Relaxed structures: AuInGeS4

In AuInGeS4, every Au atom was replaced by Li, Na or Cu. Each began in the structure of AuInGeS4, and the atoms and the lattice relaxed within its symmetry.

AuInGeS4 (I-4), relaxed in PBEsol (VASP):
{"group": "I-4", "cell": {"a": 5.651, "c": 10.222}, "sites": [["Au", "2a", 0, 0, 0], ["Ge", "2d", 0, 0.5, 0.75], ["In", "2b", 0, 0, 0.5], ["S", "8g", 0.2425, 0.7458, 0.8575]]}

AuInGeS4 (I-4), relaxed in GAM (VASP):
{"group": "I-4", "cell": {"a": 5.947, "c": 10.298}, "sites": [["Au", "2a", 0, 0, 0], ["Ge", "2d", 0, 0.5, 0.75], ["In", "2b", 0, 0, 0.5], ["S", "8g", 0.2222, 0.267, 0.6386]]}

AuInGeS4 (I-4), relaxed in PBEsol+D3 (SIESTA):
{"group": "I-4", "cell": {"a": 5.518, "c": 10.335}, "sites": [["Au", "2a", 0, 0, 0], ["Ge", "2d", 0, 0.5, 0.75], ["In", "2b", 0, 0, 0.5], ["S", "8g", 0.242, 0.2555, 0.1474]]}

LiInGeS4 (I-4), relaxed in WC (GPAW):
{"group": "I-4", "cell": {"a": 5.838, "c": 9.667}, "sites": [["Ge", "2d", 0, 0.5, 0.75], ["In", "2b", 0, 0, 0.5], ["Li", "2a", 0, 0, 0], ["S", "8g", 0.2341, 0.7373, 0.8624]]}

LiInGeS4 (I-4), relaxed in GAM (VASP):
{"group": "I-4", "cell": {"a": 5.935, "c": 9.96}, "sites": [["Ge", "2d", 0, 0.5, 0.75], ["In", "2b", 0, 0, 0.5], ["Li", "2a", 0, 0, 0], ["S", "8g", 0.2258, 0.274, 0.6342]]}

LiInGeS4 (I-4), relaxed in r2SCAN (VASP):
{"group": "I-4", "cell": {"a": 5.858, "c": 9.747}, "sites": [["Ge", "2d", 0, 0.5, 0.75], ["In", "2b", 0, 0, 0.5], ["Li", "2a", 0, 0, 0], ["S", "8g", 0.2291, 0.7336, 0.8644]]}

LiInGeS4 (I-4), relaxed in HSE06 (VASP):
{"group": "I-4", "cell": {"a": 5.868, "c": 9.793}, "sites": [["Ge", "2d", 0, 0.5, 0.75], ["In", "2b", 0, 0, 0.5], ["Li", "2a", 0, 0, 0], ["S", "8g", 0.228, 0.7305, 0.8652]]}

LiInGeS4 (I-4), relaxed in PBEsol+D3 (SIESTA):
{"group": "I-4", "cell": {"a": 5.627, "c": 9.9}, "sites": [["Ge", "2d", 0, 0.5, 0.75], ["In", "2b", 0, 0, 0.5], ["Li", "2a", 0, 0, 0], ["S", "8g", 0.2414, 0.7545, 0.8588]]}

NaInGeS4 (I-4), relaxed in PBEsol (VASP):
{"group": "I-4", "cell": {"a": 6.345, "c": 9.117}, "sites": [["Ge", "2d", 0, 0.5, 0.75], ["In", "2b", 0, 0, 0.5], ["Na", "2a", 0, 0, 0], ["S", "8g", 0.2038, 0.2602, 0.6427]]}

NaInGeS4 (I-4), relaxed in PBEsol+D3 (SIESTA):
{"group": "I-4", "cell": {"a": 6.32, "c": 8.738}, "sites": [["Ge", "2d", 0, 0.5, 0.75], ["In", "2b", 0, 0, 0.5], ["Na", "2a", 0, 0, 0], ["S", "8g", 0.2156, 0.2519, 0.6498]]}

CuInGeS4 (I-4), relaxed in PBEsol (VASP):
{"group": "I-4", "cell": {"a": 5.502, "c": 10.052}, "sites": [["Cu", "2a", 0, 0, 0], ["Ge", "2d", 0, 0.5, 0.75], ["In", "2b", 0, 0, 0.5], ["S", "8g", 0.2302, 0.7627, 0.8643]]}

CuInGeS4 (I-4), relaxed in WC (GPAW):
{"group": "I-4", "cell": {"a": 5.5, "c": 10.067}, "sites": [["Cu", "2a", 0, 0, 0], ["Ge", "2d", 0, 0.5, 0.75], ["In", "2b", 0, 0, 0.5], ["S", "8g", 0.2321, 0.7635, 0.864]]}

CuInGeS4 (I-4), relaxed in HSE06 (VASP):
{"group": "I-4", "cell": {"a": 5.624, "c": 10.076}, "sites": [["Cu", "2a", 0, 0, 0], ["Ge", "2d", 0, 0.5, 0.75], ["In", "2b", 0, 0, 0.5], ["S", "8g", 0.2265, 0.7484, 0.8657]]}

CuInGeS4 (I-4), relaxed in PBEsol+D3 (SIESTA):
{"group": "I-4", "cell": {"a": 5.406, "c": 10.099}, "sites": [["Cu", "2a", 0, 0, 0], ["Ge", "2d", 0, 0.5, 0.75], ["In", "2b", 0, 0, 0.5], ["S", "8g", 0.2264, 0.2406, 0.1394]]}
